Relaxed structures: SiO2

Films of SiO2 with (001) faces were cut to different thicknesses. Each has the bulk's composition, and bare surfaces. The in-plane lattice was held at the bulk's, and all atoms relaxed.

The (001) surface of SiO2 (P41212), 7.1 Å film, relaxed in PBE (GPAW):
12
Lattice="5.0742 0 0 0 5.0742 0 0 0 19.3155" pbc="T T F"
O 1.438 0.589 6.501
Si 1.039 4.418 7.301
O 4.602 3.863 7.547
O 2.024 3.501 8.23
Si 3.58 3.455 8.76
O 3.863 1.934 9.281
O 3.749 4.471 10.035
Si 4.032 0.918 10.555
O 0.513 0.964 11.086
O 3.009 1.326 11.769
Si 1.498 1.88 12.015
O 1.099 3.126 12.815

The (001) surface of SiO2 (P41212), 8.8 Å film, relaxed in PBE (GPAW):
15
Lattice="5.0742 0 0 0 5.0742 0 0 0 21.0848" pbc="T T F"
O 1.398 0.69 6.486
Si 1.046 4.511 7.295
O 4.631 3.886 7.526
O 2.054 3.659 8.257
Si 3.611 3.528 8.758
O 3.806 1.992 9.277
O 3.892 4.526 10.031
Si 4.077 0.997 10.542
O 0.548 1.182 11.054
O 3.082 1.268 11.808
Si 1.546 1.464 12.327
O 1.415 3.02 12.828
O 1.188 0.443 13.558
Si 0.563 4.029 13.79
O 4.384 3.676 14.599

The (001) surface of SiO2 (P41212), 10.6 Å film, relaxed in PBE (GPAW):
18
Lattice="5.0742 0 0 0 5.0742 0 0 0 22.8542" pbc="T T F"
O 1.393 0.717 6.484
Si 1.003 4.547 7.289
O 4.568 3.987 7.541
O 1.992 3.64 8.222
Si 3.544 3.579 8.754
O 3.821 2.056 9.27
O 3.729 4.591 10.033
Si 4.015 1.046 10.539
O 0.491 1.122 11.064
O 3.028 1.415 11.79
Si 1.478 1.491 12.316
O 1.191 3.02 12.821
O 1.284 0.481 13.584
Si 1.007 4.033 14.101
O 4.529 3.971 14.632
O 2.031 3.625 15.313
Si 3.54 3.064 15.565
O 3.93 1.82 16.371
